Relaxed structures: Pt4Pd3Al

In Pt4Pd3Al, one Al atom in 4 was replaced by Zn, Ga or Cd. All runs used one cell of 32 atoms, in which the atoms and the lattice relaxed.

Pt4Pd3Al (C2/m), relaxed in HSE06:
{"group": "C2/m", "cell": {"a": 5.52, "b": 5.52, "c": 8.204, "beta": 109.56}, "sites": [["Al", "2b", 0, 0.5, 0], ["Pd", "2a", 0, 0, 0], ["Pd", "4i", 0.2472, 0, 0.494], ["Pt", "8j", 0.13, 0.25, 0.7603]]}

Pt4Pd3Al (C2/m), relaxed in HISS:
{"group": "C2/m", "cell": {"a": 5.506, "b": 5.505, "c": 8.187, "beta": 109.51}, "sites": [["Al", "2b", 0, 0.5, 0], ["Pd", "2a", 0, 0, 0], ["Pd", "4i", 0.2472, 0, 0.4938], ["Pt", "8j", 0.1301, 0.25, 0.7608]]}

Zn substituting for Al in Pt4Pd3Al (C2/m), 1 in 4, relaxed in r2SCAN:
{"group": "C2/m", "cell": {"a": 11.057, "b": 11.057, "c": 8.241, "beta": 109.58}, "sites": [["Al", "2b", 0, 0.5, 0], ["Al", "4e", 0.25, 0.25, 0], ["Pd", "4g", 0, 0.2479, 0], ["Pd", "4i", 0.1256, 0.5, 0.505], ["Pd", "4i", 0.127, 0, 0.5054], ["Pd", "4i", 0.2476, 0, 0.999], ["Pd", "8j", 0.1236, 0.2507, 0.4942], ["Pt", "8j", 0.0645, 0.1259, 0.7556], ["Pt", "8j", 0.0653, 0.3754, 0.7613], ["Pt", "8j", 0.1846, 0.375, 0.2397], ["Pt", "8j", 0.1868, 0.1256, 0.2434], ["Zn", "2a", 0, 0, 0]]}

Zn substituting for Al in Pt4Pd3Al (C2/m), 1 in 4, relaxed in PBEsol:
{"group": "C2/m", "cell": {"a": 10.986, "b": 10.987, "c": 8.198, "beta": 109.56}, "sites": [["Al", "2a", 0, 0, 0], ["Al", "4e", 0.25, 0.25, 0], ["Pd", "4g", 0, 0.2514, 0], ["Pd", "4i", 0.1256, 0, 0.5046], ["Pd", "4i", 0.1267, 0.5, 0.5049], ["Pd", "4i", 0.2484, 0.5, 0.9993], ["Pd", "8j", 0.1238, 0.2495, 0.495], ["Pt", "8j", 0.0641, 0.3743, 0.755], ["Pt", "8j", 0.0648, 0.1248, 0.7592], ["Pt", "8j", 0.1852, 0.125, 0.2415], ["Pt", "8j", 0.1868, 0.3746, 0.2443], ["Zn", "2b", 0, 0.5, 0]]}

Zn substituting for Al in Pt4Pd3Al (C2/m), 1 in 4, relaxed in HSE06:
{"group": "C2/m", "cell": {"a": 11.035, "b": 11.033, "c": 8.219, "beta": 109.54}, "sites": [["Al", "2b", 0, 0.5, 0], ["Al", "4e", 0.25, 0.25, 0], ["Pd", "4g", 0, 0.2468, 0], ["Pd", "4i", 0.1254, 0.5, 0.5053], ["Pd", "4i", 0.1271, 0, 0.5059], ["Pd", "4i", 0.2462, 0, 0.9978], ["Pd", "8j", 0.1234, 0.2507, 0.4934], ["Pt", "8j", 0.0646, 0.1267, 0.755], ["Pt", "8j", 0.0657, 0.3758, 0.7631], ["Pt", "8j", 0.1839, 0.3751, 0.2388], ["Pt", "8j", 0.1876, 0.1258, 0.2431], ["Zn", "2a", 0, 0, 0]]}

Ga substituting for Al in Pt4Pd3Al (C2/m), 1 in 4, relaxed in r2SCAN:
{"group": "C2/m", "cell": {"a": 11.07, "b": 11.072, "c": 8.233, "beta": 109.61}, "sites": [["Al", "2b", 0, 0.5, 0], ["Al", "4e", 0.25, 0.25, 0], ["Ga", "2a", 0, 0, 0], ["Pd", "4g", 0, 0.2507, 0], ["Pd", "4i", 0.1262, 0.5, 0.5057], ["Pd", "4i", 0.1264, 0, 0.5052], ["Pd", "4i", 0.2494, 0.5, 0.0003], ["Pd", "8j", 0.1237, 0.2501, 0.4948], ["Pt", "8j", 0.0647, 0.3752, 0.7593], ["Pt", "8j", 0.0651, 0.1256, 0.7584], ["Pt", "8j", 0.185, 0.3751, 0.2411], ["Pt", "8j", 0.1859, 0.1255, 0.2412]]}

Ga substituting for Al in Pt4Pd3Al (C2/m), 1 in 4, relaxed in PBEsol:
{"group": "C2/m", "cell": {"a": 10.999, "b": 11.001, "c": 8.193, "beta": 109.59}, "sites": [["Al", "2a", 0, 0, 0], ["Al", "4e", 0.25, 0.25, 0], ["Ga", "2b", 0, 0.5, 0], ["Pd", "4g", 0, 0.2493, 0], ["Pd", "4i", 0.1261, 0, 0.5051], ["Pd", "4i", 0.1263, 0.5, 0.5047], ["Pd", "4i", 0.2494, 0, 0.0002], ["Pd", "8j", 0.1239, 0.2499, 0.4954], ["Pt", "8j", 0.0643, 0.1248, 0.7578], ["Pt", "8j", 0.0646, 0.3745, 0.757], ["Pt", "8j", 0.1855, 0.1249, 0.2426], ["Pt", "8j", 0.1861, 0.3746, 0.2426]]}

Ga substituting for Al in Pt4Pd3Al (C2/m), 1 in 4, relaxed in HSE06:
{"group": "C2/m", "cell": {"a": 11.05, "b": 11.05, "c": 8.205, "beta": 109.57}, "sites": [["Al", "2b", 0, 0.5, 0], ["Al", "4e", 0.25, 0.25, 0], ["Ga", "2a", 0, 0, 0], ["Pd", "4g", 0, 0.2505, 0], ["Pd", "4i", 0.1262, 0.5, 0.5061], ["Pd", "4i", 0.1265, 0, 0.5057], ["Pd", "4i", 0.2497, 0.5, 0.0007], ["Pd", "8j", 0.1237, 0.2502, 0.4942], ["Pt", "8j", 0.0649, 0.3753, 0.7605], ["Pt", "8j", 0.0652, 0.1258, 0.7589], ["Pt", "8j", 0.1848, 0.3751, 0.2403], ["Pt", "8j", 0.1859, 0.1255, 0.2404]]}

Cd substituting for Al in Pt4Pd3Al (C2/m), 1 in 4, relaxed in r2SCAN:
{"group": "C2/m", "cell": {"a": 11.096, "b": 11.093, "c": 8.276, "beta": 109.55}, "sites": [["Al", "2b", 0, 0.5, 0], ["Al", "4e", 0.25, 0.25, 0], ["Cd", "2a", 0, 0, 0], ["Pd", "4g", 0, 0.2508, 0], ["Pd", "4i", 0.125, 0.5, 0.505], ["Pd", "4i", 0.1267, 0, 0.5023], ["Pd", "4i", 0.2496, 0.5, 0.0019], ["Pd", "8j", 0.1233, 0.2511, 0.4931], ["Pt", "8j", 0.0645, 0.3762, 0.7609], ["Pt", "8j", 0.0663, 0.1286, 0.751], ["Pt", "8j", 0.1843, 0.3759, 0.2414], ["Pt", "8j", 0.1908, 0.1283, 0.247]]}

Cd substituting for Al in Pt4Pd3Al (C2/m), 1 in 4, relaxed in PBEsol:
{"group": "C2/m", "cell": {"a": 11.021, "b": 11.02, "c": 8.234, "beta": 109.53}, "sites": [["Al", "2b", 0, 0.5, 0], ["Al", "4e", 0.25, 0.25, 0], ["Cd", "2a", 0, 0, 0], ["Pd", "4g", 0, 0.2515, 0], ["Pd", "4i", 0.1251, 0.5, 0.5044], ["Pd", "4i", 0.1265, 0, 0.5023], ["Pd", "4i", 0.2488, 0.5, 0.0014], ["Pd", "8j", 0.1236, 0.2509, 0.4941], ["Pt", "8j", 0.0641, 0.3759, 0.7586], ["Pt", "8j", 0.0656, 0.128, 0.7506], ["Pt", "8j", 0.185, 0.3757, 0.2431], ["Pt", "8j", 0.1903, 0.1278, 0.2478]]}

Cd substituting for Al in Pt4Pd3Al (C2/m), 1 in 4, relaxed in HSE06:
{"group": "C2/m", "cell": {"a": 11.08, "b": 11.073, "c": 8.249, "beta": 109.54}, "sites": [["Al", "2b", 0, 0.5, 0], ["Al", "4e", 0.25, 0.25, 0], ["Cd", "2a", 0, 0, 0], ["Pd", "4g", 0, 0.25, 0], ["Pd", "4i", 0.1249, 0.5, 0.5057], ["Pd", "4i", 0.1267, 0, 0.5022], ["Pd", "4i", 0.2491, 0, 0.9962], ["Pd", "8j", 0.1233, 0.2512, 0.4926], ["Pt", "8j", 0.0647, 0.377, 0.7627], ["Pt", "8j", 0.0663, 0.1297, 0.7503], ["Pt", "8j", 0.1835, 0.3761, 0.2412], ["Pt", "8j", 0.1918, 0.1285, 0.2463]]}

Cd substituting for Al in Pt4Pd3Al (C2/m), 1 in 4, relaxed in HISS:
{"group": "C2/m", "cell": {"a": 11.056, "b": 11.051, "c": 8.229, "beta": 109.53}, "sites": [["Al", "2b", 0, 0.5, 0], ["Al", "4e", 0.25, 0.25, 0], ["Cd", "2a", 0, 0, 0], ["Pd", "4g", 0, 0.2489, 0], ["Pd", "4i", 0.125, 0.5, 0.506], ["Pd", "4i", 0.1266, 0, 0.5023], ["Pd", "4i", 0.2479, 0, 0.995], ["Pd", "8j", 0.1233, 0.2511, 0.4924], ["Pt", "8j", 0.0648, 0.3775, 0.7639], ["Pt", "8j", 0.0661, 0.1303, 0.7497], ["Pt", "8j", 0.1829, 0.3762, 0.2409], ["Pt", "8j", 0.1925, 0.1286, 0.2461]]}
